Relaxed structures: Hf

Biaxial strain was applied to pure Hf in the (10-10) plane. Positive strain is tensile. The atoms and the rest of the lattice relaxed, so that the only stress is the imposed one.

Hf (P63/mmc), -1.5% biaxial strain in the (10-10) plane, relaxed in PBEsol (VASP):
{"group": "Cmcm", "cell": {"a": 3.109, "b": 5.531, "c": 4.914}, "sites": [["Hf", "4c", 0, 0.3362, 0.75]]}

Hf (P63/mmc), -1.5% biaxial strain in the (10-10) plane, relaxed in r2SCAN (VASP):
{"group": "Cmcm", "cell": {"a": 3.146, "b": 5.594, "c": 4.952}, "sites": [["Hf", "4c", 0, 0.3365, 0.75]]}

Hf (P63/mmc), -1.5% biaxial strain in the (10-10) plane, relaxed in PBE (CP2K):
{"group": "Cmcm", "cell": {"a": 3.158, "b": 5.615, "c": 4.996}, "sites": [["Hf", "4c", 0, 0.3358, 0.75]]}

Hf (P63/mmc), -0.75% biaxial strain in the (10-10) plane, relaxed in PBEsol (VASP):
{"group": "Cmcm", "cell": {"a": 3.133, "b": 5.497, "c": 4.952}, "sites": [["Hf", "4c", 0, 0.3347, 0.75]]}

Hf (P63/mmc), -0.75% biaxial strain in the (10-10) plane, relaxed in r2SCAN (VASP):
{"group": "Cmcm", "cell": {"a": 3.17, "b": 5.563, "c": 4.99}, "sites": [["Hf", "4c", 0, 0.335, 0.75]]}

Hf (P63/mmc), -0.75% biaxial strain in the (10-10) plane, relaxed in PBE (CP2K):
{"group": "Cmcm", "cell": {"a": 3.182, "b": 5.584, "c": 5.034}, "sites": [["Hf", "4c", 0, 0.3347, 0.75]]}

Hf (P63/mmc), +0.75% biaxial strain in the (10-10) plane, relaxed in PBEsol (VASP):
{"group": "Cmcm", "cell": {"a": 3.18, "b": 5.439, "c": 5.027}, "sites": [["Hf", "4c", 0, 0.3321, 0.75]]}

Hf (P63/mmc), +0.75% biaxial strain in the (10-10) plane, relaxed in r2SCAN (VASP):
{"group": "Cmcm", "cell": {"a": 3.218, "b": 5.502, "c": 5.065}, "sites": [["Hf", "4c", 0, 0.3317, 0.75]]}

Hf (P63/mmc), +0.75% biaxial strain in the (10-10) plane, relaxed in PBE (CP2K):
{"group": "Cmcm", "cell": {"a": 3.231, "b": 5.525, "c": 5.11}, "sites": [["Hf", "4c", 0, 0.3321, 0.75]]}

Hf (P63/mmc), +1.5% biaxial strain in the (10-10) plane, relaxed in PBEsol (VASP):
{"group": "Cmcm", "cell": {"a": 3.204, "b": 5.41, "c": 5.064}, "sites": [["Hf", "4c", 0, 0.3307, 0.75]]}

Hf (P63/mmc), +1.5% biaxial strain in the (10-10) plane, relaxed in r2SCAN (VASP):
{"group": "Cmcm", "cell": {"a": 3.242, "b": 5.473, "c": 5.103}, "sites": [["Hf", "4c", 0, 0.3302, 0.75]]}

Hf (P63/mmc), +1.5% biaxial strain in the (10-10) plane, relaxed in PBE (CP2K):
{"group": "Cmcm", "cell": {"a": 3.255, "b": 5.497, "c": 5.148}, "sites": [["Hf", "4c", 0, 0.3312, 0.75]]}

Hf (P63/mmc), +1.5% biaxial strain in the (10-10) plane, other dimensions held, relaxed in PBEsol (VASP):
{"group": "Cmcm", "cell": {"a": 3.204, "b": 5.467, "c": 5.064}, "sites": [["Hf", "4c", 0, 0.3318, 0.75]]}

Hf (P63/mmc), +1.5% biaxial strain in the (10-10) plane, other dimensions held, relaxed in r2SCAN (VASP):
{"group": "Cmcm", "cell": {"a": 3.242, "b": 5.533, "c": 5.103}, "sites": [["Hf", "4c", 0, 0.3314, 0.75]]}

Hf (P63/mmc), +1.5% biaxial strain in the (10-10) plane, other dimensions held, relaxed in PBE (CP2K):
{"group": "Cmcm", "cell": {"a": 3.255, "b": 5.554, "c": 5.148}, "sites": [["Hf", "4c", 0, 0.332, 0.75]]}
